Triclinic AsSCl from first principles

This crystal was derived from AsSBr (P-1) by replacing Br by Cl.

How was it computed?
rVV10: plane-wave DFT (our DFT code), gave the structure
HSE06+D3(BJ): hybrid DFT (VASP), at the rVV10 geometry
MN15: hybrid DFT (VASP), at the rVV10 geometry

Computing times, on virtual CPUs of a shared AMD EPYC server
Method | k-points | One run
rVV10 (our DFT code) | 7×4×4 | 31 s on 1 CPU
MN15 (VASP) | 4×2×2 | not given
HSE06+D3(BJ) (VASP) | 4×2×2 | not given
RPA@r2SCAN (VASP) | n/a | not given
One run is the wall time to compute the 6-atom cell from scratch, at fixed geometry with those k-points, plus any analysis of its bands, orbitals and charges, which differs between methods. The RPA's time for a cell covers about twenty starts of its program, on the primitive cell and several k-meshes, which count as one run.

The cell's proportions changed by 26% as it relaxed. The MN15 k-mesh misses a band edge, which was reached by a step of 0.11 eV along the rVV10 bands. The formation energy's elemental references include the S8 molecule. MN15 is a global hybrid meta-GGA of the Minnesota family, with many parameters that were fitted to molecules. MN15 typically makes a semiconductor's gap 1.1 eV too wide.

What does the calculation predict?
Property | Method and value
Band gap (eV) | rVV10 gives 1.78, HSE06+D3(BJ) gives 2.70, MN15 gives 4.31
Formation energy (eV/atom) | rVV10 gives −0.539
Volume per atom (Å³) | rVV10 gives 24.48
Bulk modulus (GPa) | rVV10 gives 16
Harmonic-mean electron mass (m_e) | rVV10 gives 0.559
Harmonic-mean hole mass (m_e) | rVV10 gives 0.88

In rVV10 the gap is indirect; the valence edge is mainly S p; the conduction edge is mainly As p. VdW-DF2 in the program VASP has no result, as it relaxes the parent to another structure. r2SCAN+D3(BJ) in our DFT code has no result, as it relaxes the parent to another structure. The cohesive energies that follow leave out zero-point motion and spin-orbit coupling. Auxiliary-field quantum Monte Carlo (AFQMC, in our DFT code with VASP) gives a cohesive energy of 2.89 ± 0.08 eV/atom at the rVV10 geometry, while PBEsol gives 3.19, r2SCAN gives 2.80, Hartree-Fock gives 0.97 and the RPA on Hartree-Fock's orbitals gives 2.38.

What is known of its stability?
At 0 K, rVV10 finds no imaginary vibration at the zone centre. The RPA's numerical error is about 5 meV per atom in a crystal with a clear gap and 15 in one without, or at times three times that, so it doesn't resolve smaller differences. In RPA@r2SCAN (VASP), at the rVV10 geometry and so with some strain energy, this crystal's formation energy from the elements is −0.479 eV/atom.

Where are the atoms?
The crystal is triclinic (P-1). Its primitive cell in POSCAR format:
AsSCl
1.0
3.9547 0.1285 -0.0001
0.912 6.4194 -0.7796
1.9539 1.3081 5.6605
S As Cl
2 2 2
Direct
0.3063 0.5953 0.2687
0.6937 0.4047 0.7313
0.2451 0.27 0.481
0.7549 0.73 0.519
0.9493 0.8669 0.7956
0.0507 0.1331 0.2044